PrIrCoP2 (P3221)

The starting structure is that of EuIr2P2 (P3221), with Eu replaced by Pr, and the Ir on one of its sites replaced by Co.

Method
VASP relaxed the atoms and the lattice in PBE, with PBE PAW potentials (P, Co, Pr_3, Ir), a 520 eV cutoff, Gaussian smearing of 0.1 eV and 5×5×4 k-points along the computed cell's own vectors. The spins are collinear and spin–orbit coupling is left out, so no moment has an orbital part. An atom's moment is the part within a sphere round it, so the atoms' moments needn't add up to the cell's.

Computing times, on virtual CPUs of a shared Intel Xeon server
Method | k-points | Work | Runs | Total CPU time
PBE (VASP) | 5×5×4 | 1 cell of 15 atoms, relaxed | 3 | 60 min
A total includes any relaxation, mostly from another method's geometry, and further runs for band edges, spin states, other properties or references, whose cells and meshes can differ.

The 4f electrons of Pr are frozen in the core, as in Pr³⁺, so no computed moment includes theirs. By Hund's rules the free ion has 3.2 μB, from spin and orbit together, and a crystal's field can lower that. The PBE formation energy is against the pure elements, each relaxed by the same method, and has no fitted corrections. In a test on known compounds, such values lay typically 0.05 eV per atom from measured enthalpies, and over 0.18 in one case of ten. It doesn't show whether the crystal is stable against other compounds.

Structure
The crystal is trigonal (P3221). Its 15-atom cell in POSCAR format:
PrIrCoP2
1.0
6.5067 0 0
-3.2534 5.635 0
0 0 7.0474
P Co Pr Ir
6 3 3 3
Direct
0.866 0.228 0.5421
0.228 0.866 0.4579
0.134 0.362 0.1245
0.772 0.638 0.2088
0.362 0.134 0.8755
0.638 0.772 0.7912
0.489 0.489 0
0 0.511 0.3333
0.511 0 0.6667
0.3874 0.3874 0.5
0.6126 0 0.1667
0 0.6126 0.8333
0.8655 0.8655 0.5
0.1345 0 0.1667
0 0.1345 0.8333

Spin moments in μB, without the 4f electrons of Pr, in the same order of atoms:
PBE: 0.00 0.00 0.00 0.00 0.00 0.00 0.00 0.00 0.00 0.00 0.00 0.00 0.00 0.00 0.00

Results
Net spin moment of the 15-atom cell, without the 4f electrons of Pr: PBE gives 0.00 μB
Formation energy: PBE gives −0.958 eV/atom
Volume: PBE gives 17.23 Å³ per atom

In PBE the state given has no atom with a moment of 0.1 μB or more, and no gap or one of under 0.1 eV. Its spins started with sizes of 2.5 μB on Co. The crystal was first relaxed from a start with parallel spins, and one other pattern of signs was then tried at that geometry. That ended with much the same moments as the first. An order that wasn't tried may lie lower. The relaxation kept the symmetry of the atoms and their starting spins. Any distortions of under 0.02 Å were then averaged out.